Relaxed structures: Mg2NF

Biaxial strain was applied to Mg2NF in the (110) plane. Positive strain is tensile. The atoms and the rest of the lattice relaxed, so that the only stress is the imposed one.

Mg2NF (I41/amd), relaxed in PBEsol (VASP):
{"group": "I4_1/amd", "origin": 2, "cell": {"a": 4.181, "c": 10.016}, "sites": [["F", "4b", 0, 0.25, 0.375], ["Mg", "8e", 0, 0.25, 0.0883], ["N", "4a", 0, 0.25, 0.875]]}

Mg2NF (I41/amd), -2% biaxial strain in the (110) plane, relaxed in PBEsol (VASP):
{"group": "Fddd", "origin": 2, "cell": {"a": 5.795, "b": 5.961, "c": 9.816}, "sites": [["F", "8a", 0.125, 0.125, 0.125], ["Mg", "16g", 0.125, 0.125, 0.4099], ["N", "8b", 0.125, 0.125, 0.625]]}

Mg2NF (I41/amd), -1% biaxial strain in the (110) plane, relaxed in PBEsol (VASP):
{"group": "Fddd", "origin": 2, "cell": {"a": 5.854, "b": 5.937, "c": 9.916}, "sites": [["F", "8a", 0.125, 0.125, 0.125], ["Mg", "16g", 0.125, 0.125, 0.4108], ["N", "8b", 0.125, 0.125, 0.625]]}

Mg2NF (I41/amd), +1% biaxial strain in the (110) plane, relaxed in PBEsol (VASP):
{"group": "Fddd", "origin": 2, "cell": {"a": 5.892, "b": 5.973, "c": 10.116}, "sites": [["F", "8b", 0.125, 0.125, 0.625], ["Mg", "16g", 0.125, 0.125, 0.3375], ["N", "8a", 0.125, 0.125, 0.125]]}

Mg2NF (I41/amd), +2% biaxial strain in the (110) plane, relaxed in PBEsol (VASP):
{"group": "Fddd", "origin": 2, "cell": {"a": 5.872, "b": 6.032, "c": 10.217}, "sites": [["F", "8b", 0.125, 0.125, 0.625], ["Mg", "16g", 0.125, 0.125, 0.3367], ["N", "8a", 0.125, 0.125, 0.125]]}

Mg2NF (I41/amd), +2% biaxial strain in the (110) plane, other dimensions held, relaxed in PBEsol (VASP):
{"group": "Fddd", "origin": 2, "cell": {"a": 5.914, "b": 6.032, "c": 10.217}, "sites": [["F", "8b", 0.125, 0.125, 0.625], ["Mg", "16g", 0.125, 0.125, 0.3367], ["N", "8a", 0.125, 0.125, 0.125]]}
